Relaxed structures: HgPb3Se2Te2

Biaxial strain was applied to HgPb3Se2Te2 in the (010) plane. Positive strain is tensile. Indices refer to the conventional cell of the ordered crystal (Cmmm). The atoms and the rest of the lattice relaxed, so that the only stress is the imposed one.

HgPb3Se2Te2 (Cmmm), unstable to distortion according to a learned potential, relaxed in vdW-DF2 (VASP):
{"group": "Cmmm", "cell": {"a": 9.103, "b": 13.562, "c": 4.542}, "sites": [["Hg", "2d", 0, 0, 0.5], ["Pb", "2c", 0, 0.5, 0.5], ["Pb", "4e", 0.25, 0.25, 0], ["Se", "4j", 0, 0.2648, 0.5], ["Te", "4g", 0.2325, 0, 0]]}

HgPb3Se2Te2 (Cmmm), unstable to distortion according to a learned potential, relaxed in TPSS (VASP):
{"group": "Cmmm", "cell": {"a": 8.738, "b": 13.004, "c": 4.365}, "sites": [["Hg", "2d", 0, 0, 0.5], ["Pb", "2c", 0, 0.5, 0.5], ["Pb", "4e", 0.25, 0.25, 0], ["Se", "4j", 0, 0.2624, 0.5], ["Te", "4g", 0.2297, 0, 0]]}

HgPb3Se2Te2 (Cmmm), -2.4% biaxial strain in the (010) plane, relaxed in r2SCAN (VASP):
{"group": "Cmmm", "cell": {"a": 8.525, "b": 13.164, "c": 4.248}, "sites": [["Hg", "2d", 0, 0, 0.5], ["Pb", "2c", 0, 0.5, 0.5], ["Pb", "4e", 0.25, 0.25, 0], ["Se", "4j", 0, 0.2669, 0.5], ["Te", "4g", 0.2309, 0, 0]]}

HgPb3Se2Te2 (Cmmm), -2.4% biaxial strain in the (010) plane, relaxed in PBEsol (VASP):
{"group": "Cmmm", "cell": {"a": 8.392, "b": 12.914, "c": 4.214}, "sites": [["Hg", "2d", 0, 0, 0.5], ["Pb", "2c", 0, 0.5, 0.5], ["Pb", "4e", 0.25, 0.25, 0], ["Se", "4j", 0, 0.2641, 0.5], ["Te", "4g", 0.2317, 0, 0]]}

HgPb3Se2Te2 (Cmmm), -2.4% biaxial strain in the (010) plane, relaxed in vdW-DF2 (VASP):
{"group": "Cmmm", "cell": {"a": 8.885, "b": 13.724, "c": 4.433}, "sites": [["Hg", "2d", 0, 0, 0.5], ["Pb", "2c", 0, 0.5, 0.5], ["Pb", "4e", 0.25, 0.25, 0], ["Se", "4j", 0, 0.268, 0.5], ["Te", "4g", 0.2334, 0, 0]]}

HgPb3Se2Te2 (Cmmm), -1.2% biaxial strain in the (010) plane, relaxed in r2SCAN (VASP):
{"group": "Cmmm", "cell": {"a": 8.63, "b": 13.083, "c": 4.301}, "sites": [["Hg", "2d", 0, 0, 0.5], ["Pb", "2c", 0, 0.5, 0.5], ["Pb", "4e", 0.25, 0.25, 0], ["Se", "4j", 0, 0.265, 0.5], ["Te", "4g", 0.2296, 0, 0]]}

HgPb3Se2Te2 (Cmmm), -1.2% biaxial strain in the (010) plane, relaxed in PBEsol (VASP):
{"group": "Cmmm", "cell": {"a": 8.495, "b": 12.861, "c": 4.265}, "sites": [["Hg", "2d", 0, 0, 0.5], ["Pb", "2c", 0, 0.5, 0.5], ["Pb", "4e", 0.25, 0.25, 0], ["Se", "4j", 0, 0.2624, 0.5], ["Te", "4g", 0.2316, 0, 0]]}

HgPb3Se2Te2 (Cmmm), -1.2% biaxial strain in the (010) plane, relaxed in vdW-DF2 (VASP):
{"group": "Cmmm", "cell": {"a": 8.994, "b": 13.638, "c": 4.488}, "sites": [["Hg", "2d", 0, 0, 0.5], ["Pb", "2c", 0, 0.5, 0.5], ["Pb", "4e", 0.25, 0.25, 0], ["Se", "4j", 0, 0.2663, 0.5], ["Te", "4g", 0.2327, 0, 0]]}

HgPb3Se2Te2 (Cmmm), +1.2% biaxial strain in the (010) plane, relaxed in r2SCAN (VASP):
{"group": "Cmmm", "cell": {"a": 8.84, "b": 12.946, "c": 4.405}, "sites": [["Hg", "2d", 0, 0, 0.5], ["Pb", "2c", 0, 0.5, 0.5], ["Pb", "4e", 0.25, 0.25, 0], ["Se", "4j", 0, 0.2614, 0.5], ["Te", "4g", 0.2293, 0, 0]]}

HgPb3Se2Te2 (Cmmm), +1.2% biaxial strain in the (010) plane, relaxed in PBEsol (VASP):
{"group": "Cmmm", "cell": {"a": 8.702, "b": 12.717, "c": 4.369}, "sites": [["Hg", "2d", 0, 0, 0.5], ["Pb", "2c", 0, 0.5, 0.5], ["Pb", "4e", 0.25, 0.25, 0], ["Se", "4j", 0, 0.2586, 0.5], ["Te", "4g", 0.2296, 0, 0]]}

HgPb3Se2Te2 (Cmmm), +1.2% biaxial strain in the (010) plane, relaxed in vdW-DF2 (VASP):
{"group": "Cmmm", "cell": {"a": 9.212, "b": 13.469, "c": 4.597}, "sites": [["Hg", "2d", 0, 0, 0.5], ["Pb", "2c", 0, 0.5, 0.5], ["Pb", "4e", 0.25, 0.25, 0], ["Se", "4j", 0, 0.2627, 0.5], ["Te", "4g", 0.233, 0, 0]]}

HgPb3Se2Te2 (Cmmm), +2.4% biaxial strain in the (010) plane, relaxed in r2SCAN (VASP):
{"group": "Cmmm", "cell": {"a": 8.944, "b": 12.848, "c": 4.457}, "sites": [["Hg", "2d", 0, 0, 0.5], ["Pb", "2c", 0, 0.5, 0.5], ["Pb", "4e", 0.25, 0.25, 0], ["Se", "4j", 0, 0.2588, 0.5], ["Te", "4g", 0.2296, 0, 0]]}

HgPb3Se2Te2 (Cmmm), +2.4% biaxial strain in the (010) plane, relaxed in PBEsol (VASP):
{"group": "Cmmm", "cell": {"a": 8.805, "b": 12.619, "c": 4.421}, "sites": [["Hg", "2d", 0, 0, 0.5], ["Pb", "2c", 0, 0.5, 0.5], ["Pb", "4e", 0.25, 0.25, 0], ["Se", "4j", 0, 0.2555, 0.5], ["Te", "4g", 0.2301, 0, 0]]}

HgPb3Se2Te2 (Cmmm), +2.4% biaxial strain in the (010) plane, relaxed in vdW-DF2 (VASP):
{"group": "Cmmm", "cell": {"a": 9.321, "b": 13.381, "c": 4.651}, "sites": [["Hg", "2d", 0, 0, 0.5], ["Pb", "2c", 0, 0.5, 0.5], ["Pb", "4e", 0.25, 0.25, 0], ["Se", "4j", 0, 0.2605, 0.5], ["Te", "4g", 0.234, 0, 0]]}

HgPb3Se2Te2 (Cmmm), +2.4% biaxial strain in the (010) plane, relaxed in TPSS (VASP):
{"group": "Cmmm", "cell": {"a": 8.947, "b": 12.836, "c": 4.47}, "sites": [["Hg", "2d", 0, 0, 0.5], ["Pb", "2c", 0, 0.5, 0.5], ["Pb", "4e", 0.25, 0.25, 0], ["Se", "4j", 0, 0.2577, 0.5], ["Te", "4g", 0.2301, 0, 0]]}

HgPb3Se2Te2 (Cmmm), +2.4% biaxial strain in the (010) plane, other dimensions held, relaxed in r2SCAN (VASP):
{"group": "Cmmm", "cell": {"a": 8.944, "b": 13.013, "c": 4.457}, "sites": [["Hg", "2d", 0, 0, 0.5], ["Pb", "2c", 0, 0.5, 0.5], ["Pb", "4e", 0.25, 0.25, 0], ["Se", "4j", 0, 0.2618, 0.5], ["Te", "4g", 0.2288, 0, 0]]}

HgPb3Se2Te2 (Cmmm), +2.4% biaxial strain in the (010) plane, other dimensions held, relaxed in PBEsol (VASP):
{"group": "Cmmm", "cell": {"a": 8.805, "b": 12.786, "c": 4.421}, "sites": [["Hg", "2d", 0, 0, 0.5], ["Pb", "2c", 0, 0.5, 0.5], ["Pb", "4e", 0.25, 0.25, 0], ["Se", "4j", 0, 0.259, 0.5], ["Te", "4g", 0.2291, 0, 0]]}

HgPb3Se2Te2 (Cmmm), +2.4% biaxial strain in the (010) plane, other dimensions held, relaxed in vdW-DF2 (VASP):
{"group": "Cmmm", "cell": {"a": 9.321, "b": 13.562, "c": 4.651}, "sites": [["Hg", "2d", 0, 0, 0.5], ["Pb", "2c", 0, 0.5, 0.5], ["Pb", "4e", 0.25, 0.25, 0], ["Se", "4j", 0, 0.2633, 0.5], ["Te", "4g", 0.2331, 0, 0]]}
